Relaxed structures: Ba2CuTeO6

Biaxial strain was applied to Ba2CuTeO6 in the (110) plane. Positive strain is tensile. The atoms and the rest of the lattice relaxed, so that the only stress is the imposed one.

Ba2CuTeO6 (I4/mmm), spin-polarized, relaxed in PBEsol (GPAW):
{"group": "I4/mmm", "cell": {"a": 5.658, "c": 8.32}, "sites": [["Ba", "4d", 0, 0.5, 0.25], ["Cu", "2a", 0, 0, 0], ["O", "4e", 0, 0, 0.2678], ["O", "8h", 0.2446, 0.2446, 0.5], ["Te", "2b", 0, 0, 0.5]]}

Ba2CuTeO6 (I4/mmm), +1% biaxial strain in the (110) plane, spin-polarized, relaxed in PBEsol (GPAW):
{"group": "Fmmm", "cell": {"a": 7.916, "b": 8.082, "c": 8.403}, "sites": [["Ba", "8f", 0.25, 0.25, 0.25], ["Cu", "4a", 0, 0, 0], ["O", "8g", 0.2474, 0, 0.5], ["O", "8h", 0, 0.2427, 0.5], ["O", "8i", 0, 0, 0.2704], ["Te", "4b", 0, 0, 0.5]]}

Ba2CuTeO6 (I4/mmm), +2% biaxial strain in the (110) plane, spin-polarized, relaxed in PBEsol (GPAW):
{"group": "Fmmm", "cell": {"a": 7.847, "b": 8.162, "c": 8.487}, "sites": [["Ba", "8f", 0.25, 0.25, 0.25], ["Cu", "4a", 0, 0, 0], ["O", "8g", 0.2496, 0, 0.5], ["O", "8h", 0, 0.2409, 0.5], ["O", "8i", 0, 0, 0.2727], ["Te", "4b", 0, 0, 0.5]]}

Ba2CuTeO6 (I4/mmm), +3% biaxial strain in the (110) plane, spin-polarized, relaxed in PBEsol (GPAW):
{"group": "Fmmm", "cell": {"a": 7.788, "b": 8.242, "c": 8.57}, "sites": [["Ba", "8f", 0.25, 0.25, 0.25], ["Cu", "4a", 0, 0, 0], ["O", "8g", 0.2487, 0, 0], ["O", "8h", 0, 0.2389, 0.5], ["O", "8i", 0, 0, 0.2749], ["Te", "4b", 0, 0, 0.5]]}

Ba2CuTeO6 (I4/mmm), +3% biaxial strain in the (110) plane, other dimensions held, spin-polarized, relaxed in PBEsol (GPAW):
{"group": "Fmmm", "cell": {"a": 8.002, "b": 8.242, "c": 8.57}, "sites": [["Ba", "8f", 0.25, 0.25, 0.25], ["Cu", "4a", 0, 0, 0], ["O", "8g", 0.2479, 0, 0.5], ["O", "8h", 0, 0.2399, 0.5], ["O", "8i", 0, 0, 0.2744], ["Te", "4b", 0, 0, 0.5]]}
